Relaxed structures from a DFT study of Pd on Si's site in Si3N4 (P63/m)

They can include metastable forms and reference structures, such as a clean host or a free molecule. Learned potentials proposed many of the starting structures, and made any amorphous part.

A periodic cell (N48PdSi35, charge -4), relaxed in DD-RSH-CAM:
84
Lattice="3.8028 -6.5866 5.8122 -7.6055 0 5.8122 -3.8028 -6.5866 -5.8122" pbc="T T T"
N -2.867 -8.576 -2.244
N -2.373 -4.584 -2.175
N -6.255 -6.443 -2.144
N -1.787 -10.529 -1.155
Si -3.323 -9.468 -0.773
N -8.97 -6.809 -0.751
N -5.125 -8.618 -0.727
N -1.434 -6.762 -0.725
Si -6.178 -5.443 -0.736
Si -1.574 -5.058 -0.726
N -4.753 -4.458 -0.684
N -1.38 -1.969 -0.723
Pd -0.332 -10.988 0.198
N -7.579 -8.772 0.716
N -2.789 -8.731 0.738
Si -5.955 -8.129 0.698
Si -8.95 -7.713 0.726
Si -1.34 -7.749 0.742
N -6.16 -6.387 0.738
Si -3.979 -3.936 0.738
N -3.809 -2.221 0.728
Si -2.234 -1.509 0.728
N 0.047 -8.578 0.764
N -2.38 -4.594 0.75
Si -2.422 -12.025 2.214
Si -5.404 -11.664 2.172
N -3.827 -10.996 2.153
Si -3.574 -9.286 2.156
N -5.167 -8.557 2.188
N -8.937 -6.786 2.187
N -1.453 -6.769 2.211
Si -6.191 -5.442 2.193
Si 1.448 -5.372 2.233
Si -9.144 -5.059 2.169
Si -1.562 -5.061 2.209
N -7.535 -4.388 2.243
N -4.79 -4.424 2.188
N 0.024 -4.354 2.223
Si -7.39 -2.679 2.191
Si 0.205 -2.619 2.176
N -1.404 -1.985 2.165
N -1.117 -11.067 2.371
N -6.186 -11.192 3.604
Si -0.207 -10.538 3.602
N -2.797 -8.765 3.626
N -7.594 -8.741 3.633
Si -6.006 -8.109 3.65
Si 1.577 -8.117 3.621
Si -1.388 -7.772 3.619
Si -8.98 -7.717 3.636
N 1.395 -6.401 3.638
N -2.462 -4.643 3.638
Si -4.011 -3.905 3.639
N -6.571 -2.171 3.641
N -3.788 -2.213 3.612
Si -5.154 -1.161 3.63
N -0.003 -8.798 3.669
N -6.15 -6.365 3.661
Si -2.176 -1.553 3.676
Si -7.846 -10.468 3.809
N -3.735 -10.984 5.037
Si -5.366 -11.646 5.083
Si -3.592 -9.275 5.076
N -5.142 -8.521 5.095
N -1.478 -6.846 5.087
Si -6.19 -5.407 5.118
Si 1.288 -5.412 5.082
Si -1.696 -5.125 5.108
N -7.583 -4.372 5.116
N -4.815 -4.361 5.092
Si -7.391 -2.652 5.091
N -0.172 -4.489 5.153
N -5.981 -11.229 6.546
N -2.78 -8.793 6.545
Si -1.386 -7.773 6.538
N -6.579 -2.137 6.531
Si -6.031 -8.068 6.553
N 1.315 -6.406 6.551
N -6.067 -6.294 6.572
N -2.497 -4.682 6.553
Si -4.017 -3.895 6.58
N -5.139 -8.527 8.007
N -1.418 -6.819 7.98
N -4.771 -4.369 8.026

A periodic cell (N48PdSi35, charge -2), relaxed in DD-RSH-CAM:
84
Lattice="3.8028 -6.5866 5.8122 -7.6055 0 5.8122 -3.8028 -6.5866 -5.8122" pbc="T T T"
N -2.8 -8.734 -2.187
N -2.351 -4.549 -2.164
Si -4.003 -4.04 -2.16
N -6.373 -6.47 -2.108
N -1.198 -10.996 -0.941
N -1.498 -6.737 -0.764
Si -3.554 -9.31 -0.731
N -5.152 -8.569 -0.713
N -9.031 -6.788 -0.728
Si -6.238 -5.457 -0.715
Si -1.567 -5.026 -0.728
N -4.794 -4.484 -0.672
N -1.391 -1.973 -0.748
N 0.091 -8.448 0.498
N -7.6 -8.77 0.699
N -2.725 -8.788 0.731
Si -6.005 -8.11 0.73
Si -8.986 -7.717 0.727
Si -1.364 -7.661 0.684
N -2.39 -4.584 0.742
Si -3.998 -3.939 0.739
N -3.81 -2.223 0.713
Si -2.227 -1.526 0.71
N -6.2 -6.391 0.753
Pd -0.355 -10.248 1.051
Si -2.482 -12.128 2.217
Si -5.41 -11.656 2.193
N -3.812 -10.998 2.168
Si -3.581 -9.289 2.17
N -5.159 -8.555 2.176
N -8.999 -6.783 2.184
N -1.452 -6.776 2.18
Si -6.209 -5.435 2.196
Si 1.424 -5.402 2.196
Si -1.567 -5.054 2.192
Si -9.172 -5.04 2.167
N -7.557 -4.386 2.226
N -4.79 -4.443 2.186
N 0.019 -4.377 2.192
Si -7.387 -2.676 2.178
Si 0.208 -2.657 2.181
N -1.389 -1.969 2.179
N -0.993 -11.461 2.446
N -6.227 -11.187 3.637
N -0.034 -8.86 3.581
N -7.601 -8.766 3.59
N -2.767 -8.796 3.613
Si -6.012 -8.109 3.639
Si 1.557 -8.145 3.587
Si -1.378 -7.769 3.606
Si -8.985 -7.731 3.625
N -6.181 -6.375 3.649
N 1.313 -6.438 3.588
N -2.42 -4.615 3.636
Si -4.001 -3.921 3.623
N -6.582 -2.163 3.633
N -3.81 -2.223 3.614
Si -5.17 -1.147 3.638
Si -7.846 -10.495 3.651
Si -2.223 -1.555 3.654
Si 1.36 -5.446 5.046
Si -5.411 -11.625 5.121
N -3.781 -10.982 5.064
Si -3.572 -9.28 5.073
N -5.107 -8.509 5.057
N -1.434 -6.822 5.069
Si -6.191 -5.397 5.087
Si -1.607 -5.09 5.091
N -7.577 -4.37 5.106
N -4.799 -4.382 5.064
N -0.045 -4.417 5.093
Si -7.397 -2.651 5.082
N -2.77 -8.783 6.535
Si -5.941 -8.012 6.497
Si -1.378 -7.757 6.531
N 1.322 -6.418 6.516
N -6.072 -6.287 6.537
N -2.437 -4.635 6.538
Si -4.005 -3.9 6.527
N -6.596 -2.151 6.539
N -6.092 -11.148 6.566
N -5.149 -8.526 7.969
N -1.42 -6.803 7.982
N -4.797 -4.378 7.957

A periodic cell (N48PdSi35), relaxed in DD-RSH-CAM:
84
Lattice="3.8028 -6.5866 5.8122 -7.6055 0 5.8122 -3.8028 -6.5866 -5.8122" pbc="T T T"
N -2.768 -8.778 -2.181
N -2.401 -4.565 -2.173
Si -4.033 -3.999 -2.176
N -6.302 -6.445 -2.126
N -1.038 -11.216 -0.825
N -1.477 -6.749 -0.755
Si -3.559 -9.31 -0.738
N -5.13 -8.559 -0.702
N -9.043 -6.772 -0.718
Si -6.249 -5.456 -0.713
Si -1.583 -5.02 -0.734
N -4.819 -4.469 -0.706
N -1.39 -1.978 -0.739
N 0.122 -8.454 0.638
N -2.61 -8.893 0.726
N -7.597 -8.768 0.732
Si -6 -8.107 0.735
Si -8.99 -7.723 0.727
Si -1.377 -7.622 0.707
N -6.208 -6.389 0.748
N -2.413 -4.595 0.733
Si -4.02 -3.94 0.73
N -3.816 -2.23 0.714
Si -2.229 -1.559 0.725
Pd -0.426 -10.218 0.763
Si -2.488 -12.125 2.206
Si -5.407 -11.665 2.176
N -3.814 -11.009 2.167
Si -3.564 -9.314 2.187
N -5.13 -8.547 2.171
N -9.034 -6.768 2.174
N -1.458 -6.771 2.189
Si -6.232 -5.431 2.188
Si 1.399 -5.403 2.192
Si -9.219 -5.023 2.17
Si -1.586 -5.039 2.189
N -7.603 -4.387 2.192
N -4.816 -4.429 2.186
N 0.007 -4.382 2.185
Si -7.376 -2.678 2.185
Si 0.214 -2.667 2.176
N -1.378 -1.978 2.188
N -1.032 -11.31 2.306
N -6.212 -11.174 3.621
Si -7.807 -10.516 3.645
N -2.757 -8.809 3.622
N -0.026 -8.844 3.567
Si -5.994 -8.098 3.631
Si 1.57 -8.144 3.606
Si -1.379 -7.765 3.622
Si -8.987 -7.728 3.617
N -6.201 -6.373 3.642
N 1.321 -6.427 3.595
N -2.422 -4.602 3.638
Si -4.01 -3.907 3.627
N -6.574 -2.176 3.638
N -3.803 -2.203 3.636
Si -5.177 -1.144 3.644
N -7.599 -8.779 3.656
Si -2.209 -1.55 3.655
Si -5.42 -11.618 5.096
N -3.805 -10.983 5.084
Si -3.565 -9.28 5.082
N -5.106 -8.501 5.06
N -1.422 -6.815 5.075
Si 1.325 -5.52 5.079
Si -6.199 -5.388 5.076
Si -1.606 -5.085 5.087
N -7.593 -4.374 5.092
N -4.807 -4.376 5.075
N -0.012 -4.421 5.092
Si -7.395 -2.657 5.084
N -6.178 -11.047 6.538
N -2.771 -8.782 6.539
Si -5.855 -7.98 6.515
Si -1.376 -7.757 6.537
N 1.311 -6.446 6.539
N -6.078 -6.283 6.535
N -2.437 -4.628 6.536
Si -4.01 -3.899 6.54
N -6.589 -2.165 6.539
N -5.135 -8.513 7.985
N -1.421 -6.804 7.988
N -4.809 -4.387 8

A periodic cell (N48PdSi35, charge -1, net moment 1 μB), relaxed in DD-RSH-CAM:
84
Lattice="3.8028 -6.5866 5.8122 -7.6055 0 5.8122 -3.8028 -6.5866 -5.8122" pbc="T T T"
N -2.781 -8.76 -2.184
N -2.378 -4.55 -2.165
N -6.345 -6.463 -2.106
Si -4.024 -4.028 -2.144
N -1.104 -11.057 -0.877
N -1.515 -6.735 -0.766
Si -3.552 -9.31 -0.732
N -5.136 -8.565 -0.704
N -9.042 -6.779 -0.723
Si -6.251 -5.46 -0.705
Si -1.579 -5.019 -0.729
N -4.812 -4.477 -0.672
N -1.393 -1.975 -0.747
N 0.098 -8.441 0.473
N -2.655 -8.856 0.737
N -7.598 -8.77 0.709
Si -6.001 -8.11 0.735
Si -8.989 -7.722 0.726
Si -1.364 -7.641 0.682
N -2.401 -4.585 0.742
Si -4.008 -3.936 0.745
N -3.811 -2.222 0.709
Si -2.224 -1.537 0.717
N -6.208 -6.392 0.757
Pd -0.394 -10.246 0.923
Si -2.482 -12.127 2.225
Si -5.407 -11.661 2.187
N -3.812 -11.007 2.173
Si -3.57 -9.304 2.182
N -5.14 -8.55 2.173
N -9.02 -6.776 2.177
N -1.45 -6.776 2.176
Si -6.223 -5.432 2.196
Si 1.414 -5.405 2.192
Si -9.198 -5.035 2.175
Si -1.574 -5.049 2.191
N -7.583 -4.386 2.208
N -4.804 -4.435 2.192
N 0.014 -4.381 2.189
Si -7.387 -2.675 2.179
Si 0.211 -2.664 2.18
N -1.383 -1.972 2.185
N -1.015 -11.388 2.408
N -0.029 -8.859 3.543
N -6.221 -11.177 3.629
Si -7.823 -10.49 3.64
N -7.599 -8.764 3.594
N -2.758 -8.807 3.619
Si -6.002 -8.102 3.634
Si 1.566 -8.141 3.59
Si -1.378 -7.768 3.606
Si -8.988 -7.726 3.619
N -6.193 -6.373 3.649
N 1.334 -6.425 3.599
N -2.417 -4.611 3.639
Si -4.004 -3.918 3.63
N -6.582 -2.168 3.634
N -3.807 -2.217 3.626
Si -5.174 -1.147 3.641
Si -2.216 -1.556 3.659
Si -5.425 -11.62 5.113
N -3.8 -10.983 5.084
Si -3.567 -9.281 5.078
N -5.102 -8.508 5.054
N -1.422 -6.822 5.067
Si 1.367 -5.468 5.068
Si -6.198 -5.395 5.085
Si -1.597 -5.09 5.089
N -7.587 -4.373 5.1
N -4.804 -4.384 5.074
N -0.019 -4.419 5.093
Si -7.398 -2.655 5.081
N -2.769 -8.783 6.537
Si -5.918 -8.007 6.49
Si -1.377 -7.757 6.532
N 1.336 -6.422 6.531
N -6.083 -6.291 6.538
N -2.433 -4.634 6.536
Si -4.005 -3.902 6.534
N -6.594 -2.159 6.538
N -6.155 -11.11 6.564
N -5.151 -8.525 7.966
N -1.419 -6.804 7.985
N -4.803 -4.382 7.977

A periodic cell (N48PdSi35, charge +2), relaxed in HSE06:
84
Lattice="3.8028 -6.5866 5.8122 -7.6055 0 5.8122 -3.8028 -6.5866 -5.8122" pbc="T T T"
N -2.764 -8.788 -2.181
N -6.223 -6.402 -2.166
N -2.401 -4.584 -2.159
Si -3.987 -3.93 -2.117
N -1.024 -11.193 -0.891
Si -3.585 -9.292 -0.749
N -5.142 -8.548 -0.714
N -9.03 -6.782 -0.73
N -1.448 -6.771 -0.736
Si -6.228 -5.445 -0.716
Si -1.577 -5.03 -0.71
N -4.823 -4.43 -0.702
N -1.371 -1.976 -0.737
Pd -0.355 -10.348 0.705
N -2.674 -8.883 0.722
N -7.599 -8.775 0.733
Si -6.006 -8.109 0.725
Si -8.983 -7.734 0.722
Si -1.471 -7.63 0.73
N -6.204 -6.388 0.729
N -2.423 -4.601 0.734
Si -4.018 -3.916 0.744
N -3.801 -2.208 0.714
Si -2.206 -1.551 0.723
N 0.039 -8.579 0.757
Si -5.405 -11.668 2.147
Si -2.502 -12.091 2.18
N -3.813 -10.993 2.162
Si -3.585 -9.293 2.192
N -5.147 -8.549 2.169
N -9.032 -6.785 2.181
N -1.458 -6.768 2.194
Si -6.222 -5.442 2.175
Si 1.375 -5.413 2.173
Si -9.187 -5.064 2.219
Si -1.597 -5.028 2.191
N -7.606 -4.395 2.177
N -4.83 -4.413 2.184
N 0.001 -4.386 2.179
Si -7.36 -2.684 2.182
Si 0.221 -2.67 2.17
N -1.365 -1.971 2.181
N -1.014 -11.179 2.311
N -6.209 -11.186 3.598
Si -7.786 -10.51 3.554
N -2.761 -8.796 3.625
N -0.005 -8.8 3.584
Si -5.997 -8.101 3.622
Si 1.599 -8.132 3.623
Si -8.991 -7.743 3.627
Si -1.383 -7.748 3.634
N -6.209 -6.385 3.628
N 1.361 -6.407 3.601
N -2.432 -4.596 3.634
Si -4.02 -3.901 3.626
N -6.57 -2.182 3.632
N -3.794 -2.19 3.637
Si -2.195 -1.544 3.639
Si -5.176 -1.154 3.629
N -7.6 -8.79 3.673
Si -5.388 -11.656 5.036
N -3.807 -10.984 5.081
Si -3.566 -9.273 5.081
N -5.144 -8.543 5.07
N -1.405 -6.801 5.079
Si 1.286 -5.507 5.07
Si -6.218 -5.412 5.06
Si -1.619 -5.077 5.077
N -7.594 -4.383 5.089
N -4.823 -4.401 5.068
N -0.021 -4.407 5.087
Si -7.38 -2.665 5.084
N -6.184 -11.117 6.533
N -2.772 -8.775 6.533
Si -5.854 -8.028 6.533
Si -1.37 -7.749 6.535
N -6.172 -6.354 6.525
N 1.373 -6.413 6.532
N -2.44 -4.62 6.524
Si -4.017 -3.902 6.508
N -6.577 -2.17 6.536
N -5.14 -8.546 7.991
N -1.401 -6.798 7.984
N -4.823 -4.412 7.954

A periodic cell (N48PdSi35, charge +2), relaxed in DD-RSH-CAM:
84
Lattice="3.8028 -6.5866 5.8122 -7.6055 0 5.8122 -3.8028 -6.5866 -5.8122" pbc="T T T"
N -2.771 -8.788 -2.181
N -6.216 -6.394 -2.168
N -2.399 -4.589 -2.157
Si -3.976 -3.921 -2.108
N -1.016 -11.175 -0.884
Si -3.593 -9.293 -0.751
N -5.148 -8.546 -0.717
N -9.032 -6.786 -0.731
N -1.45 -6.778 -0.737
Si -6.222 -5.438 -0.716
Si -1.574 -5.038 -0.71
N -4.817 -4.423 -0.699
N -1.373 -1.972 -0.735
Pd -0.348 -10.356 0.714
N -2.678 -8.887 0.721
N -7.599 -8.773 0.73
N 0.03 -8.6 0.743
Si -6.008 -8.103 0.723
Si -8.988 -7.738 0.722
Si -1.476 -7.639 0.726
N -6.199 -6.382 0.729
N -2.42 -4.608 0.735
Si -4.011 -3.917 0.749
N -3.8 -2.208 0.717
Si -2.209 -1.546 0.725
Si -2.507 -12.087 2.181
N -3.817 -10.994 2.162
Si -3.593 -9.294 2.192
N -5.152 -8.546 2.17
N -9.036 -6.786 2.179
N -1.453 -6.779 2.19
Si -6.22 -5.435 2.175
Si 1.381 -5.409 2.174
Si -9.187 -5.067 2.219
Si -1.593 -5.038 2.191
N -7.608 -4.395 2.176
N -4.825 -4.411 2.186
N 0.002 -4.388 2.179
Si -7.368 -2.684 2.182
Si 0.217 -2.671 2.169
N -1.368 -1.97 2.18
N -1.011 -11.17 2.317
N -6.208 -11.19 3.597
Si -7.776 -10.502 3.55
N -2.766 -8.799 3.623
N 0.001 -8.795 3.593
Si -5.999 -8.092 3.623
Si 1.602 -8.12 3.624
Si -1.387 -7.755 3.634
Si -8.997 -7.747 3.623
N -6.206 -6.379 3.628
N 1.375 -6.395 3.608
N -2.429 -4.605 3.632
Si -4.014 -3.905 3.628
N -6.574 -2.184 3.631
N -3.795 -2.192 3.637
Si -2.2 -1.537 3.637
Si -5.18 -1.159 3.629
N -7.6 -8.786 3.663
Si -5.387 -11.659 5.035
N -3.806 -10.984 5.078
Si -3.57 -9.274 5.082
N -5.146 -8.539 5.07
N -1.406 -6.806 5.077
Si 1.289 -5.497 5.073
Si -6.215 -5.411 5.063
Si -1.619 -5.082 5.077
N -7.594 -4.385 5.09
N -4.819 -4.404 5.071
N -0.023 -4.408 5.085
Si -7.386 -2.667 5.082
N -6.176 -11.106 6.532
N -2.778 -8.775 6.534
Si -5.86 -8.033 6.531
Si -1.375 -7.756 6.534
N -6.177 -6.359 6.528
N 1.375 -6.405 6.532
N -2.438 -4.624 6.523
Si -4.011 -3.901 6.508
N -6.582 -2.173 6.534
N -5.145 -8.54 7.99
N -1.401 -6.802 7.982
Si -1.603 -5.087 7.959
N -4.816 -4.41 7.955

A periodic cell (N48PdSi35, charge +2), relaxed in r2SCAN:
84
Lattice="3.8028 -6.5866 5.8122 -7.6055 0 5.8122 -3.8028 -6.5866 -5.8122" pbc="T T T"
N -2.767 -8.785 -2.178
N -6.239 -6.408 -2.162
N -2.397 -4.581 -2.164
Si -3.992 -3.947 -2.133
N -1.036 -11.207 -0.896
Si -3.586 -9.29 -0.745
N -5.146 -8.548 -0.72
N -9.026 -6.782 -0.726
N -1.452 -6.769 -0.743
Si -6.225 -5.445 -0.716
Si -1.578 -5.031 -0.716
N -4.817 -4.442 -0.702
N -1.376 -1.976 -0.736
Pd -0.352 -10.328 0.703
N -2.683 -8.859 0.721
N -7.598 -8.775 0.728
Si -6.005 -8.111 0.724
Si -8.986 -7.739 0.723
Si -1.463 -7.623 0.73
N -6.202 -6.388 0.731
N -2.418 -4.599 0.732
Si -4.013 -3.919 0.741
N -3.804 -2.212 0.717
Si -2.212 -1.549 0.724
N 0.048 -8.534 0.754
Si -2.497 -12.092 2.177
Si -5.405 -11.667 2.154
N -3.811 -10.991 2.158
Si -3.588 -9.288 2.185
N -5.152 -8.549 2.17
N -9.026 -6.785 2.177
N -1.466 -6.766 2.201
Si -6.218 -5.441 2.178
Si 1.375 -5.411 2.177
Si -9.184 -5.064 2.213
Si -1.596 -5.029 2.192
N -7.6 -4.393 2.188
N -4.823 -4.417 2.185
N 0 -4.384 2.179
Si -7.365 -2.679 2.188
Si 0.222 -2.667 2.171
N -1.365 -1.973 2.179
N -1.021 -11.203 2.313
N -6.204 -11.183 3.604
Si -7.791 -10.524 3.57
N -2.763 -8.796 3.619
N -0.011 -8.812 3.587
Si -6.002 -8.105 3.626
Si 1.591 -8.139 3.621
Si -1.383 -7.753 3.637
Si -8.99 -7.746 3.622
N -6.207 -6.388 3.627
N 1.335 -6.418 3.596
N -2.427 -4.596 3.638
Si -4.015 -3.906 3.628
N -6.568 -2.18 3.635
N -3.799 -2.193 3.634
Si -2.199 -1.546 3.635
Si -5.179 -1.151 3.632
N -7.602 -8.797 3.669
Si -5.384 -11.653 5.043
N -3.799 -10.979 5.068
Si -3.566 -9.267 5.077
N -5.139 -8.535 5.071
N -1.409 -6.803 5.081
Si 1.294 -5.508 5.067
Si -6.215 -5.409 5.056
Si -1.616 -5.079 5.083
N -7.593 -4.383 5.088
N -4.822 -4.399 5.069
N -0.018 -4.407 5.09
Si -7.386 -2.663 5.082
N -6.146 -11.111 6.534
N -2.771 -8.782 6.536
Si -5.859 -8.023 6.532
Si -1.371 -7.752 6.536
N 1.364 -6.417 6.53
N -6.155 -6.341 6.523
N -2.44 -4.623 6.528
Si -4.015 -3.904 6.513
N -6.583 -2.169 6.534
N -5.137 -8.536 7.991
N -1.405 -6.799 7.984
N -4.823 -4.415 7.957

A periodic cell (N48PdSi35, charge +1, atomic moments summing to 0.8 μB), relaxed in r2SCAN:
84
Lattice="3.8028 -6.5866 5.8122 -7.6055 0 5.8122 -3.8028 -6.5866 -5.8122" pbc="T T T"
N -2.764 -8.784 -2.178
N -6.256 -6.419 -2.151
N -2.4 -4.574 -2.167
Si -4.007 -3.958 -2.148
N -1.039 -11.254 -0.891
Si -3.572 -9.302 -0.742
N -5.133 -8.551 -0.709
N -9.034 -6.777 -0.721
N -1.453 -6.76 -0.735
Si -6.231 -5.447 -0.717
Si -1.581 -5.026 -0.721
N -4.818 -4.447 -0.703
N -1.377 -1.976 -0.734
Pd -0.395 -10.277 0.706
N -2.645 -8.883 0.725
N -7.599 -8.774 0.737
Si -6.002 -8.109 0.73
Si -8.985 -7.728 0.73
Si -1.428 -7.62 0.738
N -6.205 -6.389 0.736
N -2.414 -4.59 0.733
Si -4.016 -3.924 0.737
N -3.81 -2.214 0.719
Si -2.218 -1.552 0.727
N 0.084 -8.485 0.786
Si -2.494 -12.102 2.185
Si -5.406 -11.662 2.165
N -3.813 -10.999 2.163
Si -3.573 -9.301 2.195
N -5.14 -8.548 2.173
N -9.029 -6.781 2.187
N -1.485 -6.756 2.205
Si -6.222 -5.442 2.183
Si 1.379 -5.413 2.181
Si -9.197 -5.047 2.194
Si -1.599 -5.024 2.196
N -7.597 -4.395 2.193
N -4.822 -4.421 2.183
N 0.001 -4.384 2.181
Si -7.362 -2.685 2.19
Si 0.217 -2.668 2.177
N -1.369 -1.974 2.185
N -1.027 -11.233 2.311
N -6.207 -11.182 3.612
Si -7.803 -10.535 3.599
N -2.761 -8.801 3.631
N -0.018 -8.818 3.593
Si -5.998 -8.112 3.636
Si 1.582 -8.139 3.62
Si -1.386 -7.752 3.634
Si -8.986 -7.741 3.635
N -6.206 -6.389 3.635
N 1.308 -6.428 3.589
N -2.429 -4.585 3.645
Si -4.019 -3.901 3.625
N -6.567 -2.182 3.641
N -3.797 -2.192 3.639
Si -2.199 -1.543 3.646
Si -5.178 -1.149 3.641
N -7.603 -8.801 3.684
Si -5.4 -11.637 5.071
N -3.8 -10.984 5.081
Si -3.569 -9.276 5.087
N -5.132 -8.524 5.081
N -1.421 -6.804 5.082
Si 1.297 -5.52 5.065
Si -6.209 -5.404 5.065
Si -1.616 -5.077 5.089
N -7.593 -4.38 5.091
N -4.817 -4.39 5.069
N -0.02 -4.414 5.092
Si -7.385 -2.662 5.088
N -6.158 -11.075 6.539
N -2.77 -8.782 6.54
Si -5.854 -8.006 6.546
Si -1.377 -7.751 6.539
N 1.333 -6.431 6.534
N -6.121 -6.318 6.525
N -2.444 -4.623 6.535
Si -4.019 -3.904 6.524
N -6.581 -2.167 6.542
N -5.123 -8.526 8.004
N -1.418 -6.799 7.99
N -4.821 -4.41 7.971
